Relaxed structures from a DFT study of Si (Fd-3m) with C on 0.781% of the Si sites (3.9×10²⁰ cm⁻³); periodic array of neutral dopants, at the undoped r2SCAN lattice

They can include metastable forms, forms that only their symmetry keeps from distorting, and reference structures, such as a clean host or a free molecule. Many lattices were held, and may come from another functional.

A doped cell (1 C and 127 Si atoms), relaxed in r2SCAN on the undoped crystal's lattice:
128
Lattice="0 10.8887 10.8887 10.8887 0 10.8887 10.8887 10.8887 0" pbc="T T T"
Si 0.744 0.675 0.617
Si 3.408 3.339 0.617
Si 6.125 6.124 0.681
Si 8.848 8.847 0.681
Si 3.403 0.681 3.396
Si 0.682 3.401 3.397
Si 6.125 3.403 3.402
Si 3.4 6.125 3.403
Si 8.847 6.125 3.403
Si 6.125 8.847 3.404
Si 11.569 8.847 3.402
Si 8.847 11.572 3.403
Si 4.764 4.765 4.763
Si 7.487 7.485 4.763
Si 10.207 10.208 4.763
Si 12.931 12.929 4.761
Si 6.126 0.68 6.124
Si 3.402 3.404 6.124
Si 8.848 3.403 6.124
Si 0.682 6.13 6.127
Si 6.125 6.126 6.124
Si 11.569 6.124 6.124
Si 8.846 8.847 6.124
Si 14.292 8.846 6.124
Si 11.568 11.57 6.124
Si 8.841 14.29 6.127
Si 3.408 8.91 6.188
Si 6.061 11.564 6.188
Si 7.487 4.765 7.486
Si 4.767 7.491 7.483
Si 10.207 7.485 7.486
Si 7.481 10.205 7.483
Si 12.93 10.208 7.486
Si 10.205 12.929 7.487
Si 15.653 12.931 7.486
Si 12.931 15.655 7.487
Si 8.854 0.681 8.847
Si 11.633 3.339 8.841
Si 6.126 3.404 8.847
Si 3.403 6.132 8.847
Si 8.847 6.125 8.849
Si 14.291 6.118 8.847
Si 11.568 8.846 8.847
Si 17.014 8.846 8.847
Si 6.061 8.91 8.841
C 3.403 11.569 8.847
Si 8.84 11.569 8.847
Si 14.291 11.569 8.847
Si 11.568 14.292 8.847
Si 8.847 17.014 8.845
Si 0.744 8.91 8.853
Si 6.061 14.228 8.853
Si 4.574 10.398 10.019
Si 10.239 4.733 10.205
Si 7.455 7.517 10.205
Si 12.931 7.483 10.207
Si 10.205 10.209 10.207
Si 15.653 10.208 10.208
Si 7.481 12.933 10.211
Si 12.93 12.931 10.208
Si 18.377 12.929 10.207
Si 10.207 15.654 10.208
Si 15.651 15.655 10.207
Si 12.928 18.38 10.211
Si 3.397 8.91 11.506
Si 6.061 11.575 11.506
Si 8.853 3.401 11.567
Si 6.123 6.13 11.567
Si 11.571 6.119 11.567
Si 8.841 8.849 11.567
Si 14.291 8.846 11.57
Si 11.568 11.569 11.57
Si 17.014 11.57 11.57
Si 8.846 14.292 11.57
Si 14.292 14.292 11.57
Si 11.569 17.015 11.57
Si 12.934 4.733 12.899
Si 10.207 7.485 12.931
Si 15.652 7.485 12.931
Si 7.455 10.211 12.899
Si 12.931 10.209 12.933
Si 18.376 10.208 12.931
Si 4.767 12.933 12.925
Si 10.207 12.93 12.931
Si 15.651 12.929 12.933
Si 21.128 12.927 12.899
Si 7.487 15.653 12.931
Si 12.93 15.654 12.931
Si 18.376 15.653 12.931
Si 10.207 18.374 12.931
Si 15.649 18.406 12.899
Si 12.928 21.094 12.925
Si 8.847 6.125 14.291
Si 6.123 8.849 14.286
Si 11.571 8.849 14.297
Si 8.847 11.567 14.291
Si 14.291 11.569 14.298
Si 11.569 14.292 14.292
Si 17.012 14.29 14.297
Si 14.294 17.014 14.291
Si 15.651 21.098 15.65
Si 12.934 7.517 15.683
Si 10.239 10.211 15.683
Si 15.655 10.205 15.658
Si 7.487 12.93 15.651
Si 12.928 12.933 15.658
Si 18.344 12.927 15.683
Si 15.649 15.622 15.683
Si 10.207 15.653 15.652
Si 21.096 15.653 15.652
Si 12.93 18.374 15.651
Si 18.376 18.374 15.652
Si 8.853 8.849 17.015
Si 17.012 17.008 17.015
Si 11.633 11.575 17.077
Si 14.286 14.228 17.077
Si 10.213 12.933 18.372
Si 12.928 15.647 18.372
Si 18.344 15.622 18.378
Si 15.651 18.372 18.376
Si 21.128 18.406 18.378
Si 18.377 21.098 18.376
Si 13.12 10.398 18.564
Si 15.463 12.741 18.564
Si 13.12 12.741 20.907
Si 15.655 15.647 21.1
Si 18.376 18.374 21.097
Si 21.102 21.094 21.1
